Relaxed structures: SrPbTi2O6

Biaxial strain was applied to SrPbTi2O6 in the (001) plane. Positive strain is tensile. The atoms and the rest of the lattice relaxed, so that the only stress is the imposed one.

SrPbTi2O6 (P4/mmm), -2.4% biaxial strain in the (001) plane, relaxed in PBE:
{"group": "P4/mmm", "cell": {"a": 3.855, "c": 8.061}, "sites": [["O", "1c", 0.5, 0.5, 0], ["O", "1d", 0.5, 0.5, 0.5], ["O", "4i", 0, 0.5, 0.2439], ["Pb", "1b", 0, 0, 0.5], ["Sr", "1a", 0, 0, 0], ["Ti", "2h", 0.5, 0.5, 0.2472]]}

SrPbTi2O6 (P4/mmm), -1.2% biaxial strain in the (001) plane, relaxed in PBE:
{"group": "P4/mmm", "cell": {"a": 3.903, "c": 7.982}, "sites": [["O", "1c", 0.5, 0.5, 0], ["O", "1d", 0.5, 0.5, 0.5], ["O", "4i", 0, 0.5, 0.2443], ["Pb", "1b", 0, 0, 0.5], ["Sr", "1a", 0, 0, 0], ["Ti", "2h", 0.5, 0.5, 0.2477]]}

SrPbTi2O6 (P4/mmm), +1.2% biaxial strain in the (001) plane, relaxed in PBE:
{"group": "P4/mmm", "cell": {"a": 3.998, "c": 7.841}, "sites": [["O", "1c", 0.5, 0.5, 0], ["O", "1d", 0.5, 0.5, 0.5], ["O", "4i", 0, 0.5, 0.2449], ["Pb", "1b", 0, 0, 0.5], ["Sr", "1a", 0, 0, 0], ["Ti", "2h", 0.5, 0.5, 0.2484]]}

SrPbTi2O6 (P4/mmm), +2.4% biaxial strain in the (001) plane, relaxed in PBE:
{"group": "P4/mmm", "cell": {"a": 4.045, "c": 7.78}, "sites": [["O", "1c", 0.5, 0.5, 0], ["O", "1d", 0.5, 0.5, 0.5], ["O", "4i", 0, 0.5, 0.2452], ["Pb", "1b", 0, 0, 0.5], ["Sr", "1a", 0, 0, 0], ["Ti", "2h", 0.5, 0.5, 0.2487]]}

SrPbTi2O6 (P4/mmm), +2.4% biaxial strain in the (001) plane, other dimensions held, relaxed in PBE:
{"group": "P4/mmm", "cell": {"a": 4.045, "c": 7.908}, "sites": [["O", "1c", 0.5, 0.5, 0], ["O", "1d", 0.5, 0.5, 0.5], ["O", "4i", 0, 0.5, 0.2451], ["Pb", "1b", 0, 0, 0.5], ["Sr", "1a", 0, 0, 0], ["Ti", "2h", 0.5, 0.5, 0.2484]]}
